Relaxed structures: Nb2CN

A uniaxial stress strained Nb2CN along [1-100]. Positive strain is tensile. The atoms and the rest of the lattice relaxed, so that the only stress is the imposed one.

Nb2CN (P3m1), relaxed in PBE (VASP):
{"group": "P3m1", "cell": {"a": 3.294, "c": 5.828}, "sites": [["C", "1a", 0, 0, 0.8678], ["N", "1c", "2/3", "1/3", 0.3657], ["Nb", "1a", 0, 0, 0.5191], ["Nb", "1c", "2/3", "1/3", 0.0173]]}

Nb2CN (P3m1), -1% uniaxial strain along [1-100], relaxed in PBE (VASP):
{"group": "Cm", "cell": {"a": 5.647, "b": 3.314, "c": 5.842, "beta": 90.21}, "sites": [["C", "2a", 0.1702, 0.5, 0.1325], ["N", "2a", 0.3291, 0, 0.6349], ["Nb", "2a", 0.1674, 0.5, 0.4803], ["Nb", "2a", 0.3333, 0, 0.9824]]}

Nb2CN (P3m1), -2% uniaxial strain along [1-100], relaxed in PBE (VASP):
{"group": "Cm", "cell": {"a": 5.59, "b": 3.331, "c": 5.855, "beta": 90.37}, "sites": [["C", "2a", 0.1728, 0.5, 0.1328], ["N", "2a", 0.3262, 0, 0.6353], ["Nb", "2a", 0.168, 0.5, 0.48], ["Nb", "2a", 0.3329, 0, 0.982]]}

Nb2CN (P3m1), -3% uniaxial strain along [1-100], relaxed in PBE (VASP):
{"group": "Cm", "cell": {"a": 5.533, "b": 3.352, "c": 5.861, "beta": 90.47}, "sites": [["C", "2a", 0.1756, 0.5, 0.133], ["N", "2a", 0.3232, 0, 0.6355], ["Nb", "2a", 0.1686, 0.5, 0.4798], ["Nb", "2a", 0.3326, 0, 0.9817]]}

Nb2CN (P3m1), -3% uniaxial strain along [1-100], other dimensions held, relaxed in PBE (VASP):
{"group": "Cm", "cell": {"a": 5.533, "b": 3.293, "c": 5.829, "beta": 90.0}, "sites": [["C", "2a", 0.1725, 0.5, 0.8667], ["N", "2a", 0.3258, 0, 0.3639], ["Nb", "2a", 0.1681, 0.5, 0.5208], ["Nb", "2a", 0.3336, 0, 0.0186]]}
